Relaxed structures: Ba2In2O5

The amount of Tl in Ba2In2O5 was varied, by putting it in place of one In atom (4-fold site) in cells of 36 and 18 atoms. In each cell the atoms and the lattice relaxed.

Tl substituting for In (4-fold site) in Ba2In2O5 (Ima2), 12.5% Tl, relaxed in HSE06 (VASP):
36
Lattice="0 6.1347 -5.9828 0 6.1346 5.9828 8.3667 -3.0673 -2.9914" pbc="T T T"
O 6.138 2.74 -6.142
Tl 4.183 3.372 -5.851
O 0.139 4.582 -4.5
O 8.228 4.582 -4.5
O 4.183 3.846 -3.682
O 6.068 0.325 -3.182
O 2.318 6.484 -3.148
O 6.049 6.484 -3.148
Ba 1.815 2.949 -3.004
Ba 6.552 2.949 -3.004
In 0.058 6.142 -3.024
In 8.309 6.142 -3.024
Ba 1.809 9.115 -2.995
Ba 6.558 9.115 -2.995
In 4.183 5.725 -2.797
O 8.246 -1.504 -1.51
O 0.158 4.624 -1.511
O 8.208 4.624 -1.511
O 4.183 -0.758 -0.786
O 4.183 5.362 -0.734
O 2.311 2.736 -0.166
O 6.056 2.736 -0.166
O 2.228 8.874 -0.16
Ba 1.829 0.096 -0.011
Ba 6.538 0.096 -0.011
In 0.019 3.065 -0.037
In 8.348 3.065 -0.037
Ba 1.802 6.235 0.012
Ba 6.564 6.235 0.012
In 4.183 3.476 0.17
O 0.129 4.575 1.48
O 8.237 4.575 1.48
O 4.183 3.868 2.227
O 2.299 6.459 2.801
In 4.183 5.745 3.143
O 0.12 4.631 4.473

Tl substituting for In (4-fold site) in Ba2In2O5 (Ima2), 12.5% Tl, relaxed in PBEsol (VASP):
36
Lattice="0 6.1252 -5.9572 0 6.1246 5.9565 8.3248 -3.0623 -2.9783" pbc="T T T"
O 6.126 2.712 -6.139
Tl 4.162 3.367 -5.831
O 0.147 4.569 -4.469
O 8.178 4.569 -4.469
O 4.162 3.817 -3.645
O 6.05 0.341 -3.185
O 2.299 6.494 -3.161
O 6.026 6.494 -3.161
Ba 1.803 2.948 -2.983
Ba 6.522 2.948 -2.983
In 0.055 6.133 -3.006
In 8.27 6.133 -3.006
Ba 1.801 9.102 -2.978
Ba 6.524 9.102 -2.978
In 4.162 5.722 -2.796
O 8.195 -1.495 -1.492
O 0.167 4.622 -1.494
O 8.158 4.622 -1.494
O 4.162 -0.731 -0.772
O 4.162 5.373 -0.722
O 2.29 2.712 -0.186
O 6.035 2.712 -0.186
O 2.199 8.836 -0.182
Ba 1.817 0.095 -0.004
Ba 6.508 0.095 -0.004
In 0.015 3.06 -0.031
In 8.31 3.06 -0.031
Ba 1.794 6.221 0.017
Ba 6.53 6.221 0.017
In 4.162 3.465 0.155
O 0.138 4.562 1.485
O 8.187 4.562 1.485
O 4.162 3.845 2.224
O 2.275 6.466 2.772
In 4.162 5.741 3.119
O 0.13 4.629 4.465

Tl substituting for In (4-fold site) in Ba2In2O5 (Ima2), 12.5% Tl, relaxed in r2SCAN (VASP):
36
Lattice="0 6.1221 -5.9849 0 6.1223 5.9851 8.4218 -3.0611 -2.9925" pbc="T T T"
O 6.201 2.756 -6.128
Tl 4.211 3.332 -5.869
O 0.128 4.574 -4.498
O 8.294 4.574 -4.498
O 4.211 3.831 -3.682
O 6.121 0.307 -3.176
O 2.325 6.462 -3.143
O 6.097 6.462 -3.143
Ba 1.831 2.953 -3.011
Ba 6.591 2.953 -3.011
In 0.066 6.132 -3.023
In 8.355 6.132 -3.023
Ba 1.826 9.116 -2.996
Ba 6.596 9.116 -2.996
In 4.211 5.722 -2.808
O 8.311 -1.5 -1.508
O 0.156 4.615 -1.51
O 8.266 4.615 -1.51
O 4.211 -0.757 -0.794
O 4.211 5.36 -0.736
O 2.317 2.742 -0.163
O 6.105 2.742 -0.163
O 2.221 8.879 -0.143
Ba 1.847 0.076 -0.015
Ba 6.575 0.076 -0.015
In 0.024 3.058 -0.036
In 8.398 3.058 -0.036
Ba 1.818 6.21 0.011
Ba 6.603 6.21 0.011
In 4.211 3.458 0.156
O 0.125 4.565 1.483
O 8.297 4.565 1.483
O 4.211 3.859 2.219
O 2.301 6.429 2.809
In 4.211 5.746 3.133
O 0.111 4.622 4.478

Tl substituting for In (4-fold site) in Ba2In2O5 (Ima2), 25% Tl, relaxed in HSE06 (VASP):
18
Lattice="0 0.0006 5.9791 0 6.1182 0.0006 -8.4261 -3.0588 2.9892" pbc="T T T"
O -0.136 1.556 1.476
O -4.213 2.347 2.244
O -6.175 -0.311 2.836
O -2.251 -0.311 2.836
Ba -6.598 3.146 2.988
Ba -1.828 3.146 2.988
Tl -4.213 0.313 3.121
O -8.303 1.51 4.467
O -0.123 1.51 4.467
O -4.213 0.765 5.3
O -6.1 3.384 5.799
O -2.326 3.384 5.799
In -8.384 3.065 5.941
In -0.042 3.065 5.941
Ba -6.607 -0.095 5.96
Ba -1.82 -0.095 5.96
In -4.213 2.66 6.157
O -8.29 1.557 7.455

Tl substituting for In (4-fold site) in Ba2In2O5 (Ima2), 25% Tl, relaxed in PBEsol (VASP):
18
Lattice="0 -0.0001 5.9567 0 6.1104 -0.0001 -8.38 -3.0552 2.9784" pbc="T T T"
O -0.147 1.559 1.482
O -4.19 2.366 2.242
O -6.159 -0.339 2.801
O -2.221 -0.339 2.801
Ba -6.564 3.14 2.984
Ba -1.816 3.14 2.984
Tl -4.19 0.311 3.1
O -8.246 1.502 4.462
O -0.134 1.502 4.462
O -4.19 0.748 5.294
O -6.076 3.402 5.755
O -2.304 3.402 5.755
Ba -6.571 -0.094 5.946
Ba -1.809 -0.094 5.946
In -8.339 3.061 5.925
In -0.041 3.061 5.925
In -4.19 2.665 6.123
O -8.233 1.559 7.438

Tl substituting for In (4-fold site) in Ba2In2O5 (Ima2), 25% Tl, relaxed in r2SCAN (VASP):
18
Lattice="0 0.0009 5.9816 0 6.1034 0.0009 -8.4855 -3.0513 2.9903" pbc="T T T"
O -0.13 1.553 1.478
O -4.243 2.352 2.241
O -6.238 -0.289 2.848
O -2.248 -0.289 2.848
Ba -6.639 3.122 2.987
Ba -1.846 3.122 2.987
Tl -4.243 0.284 3.104
O -8.372 1.508 4.471
O -0.113 1.508 4.471
O -4.243 0.756 5.302
O -6.153 3.362 5.807
O -2.332 3.362 5.807
In -8.44 3.06 5.945
In -0.046 3.06 5.945
Ba -6.649 -0.079 5.958
Ba -1.837 -0.079 5.958
In -4.243 2.664 6.15
O -8.356 1.554 7.46
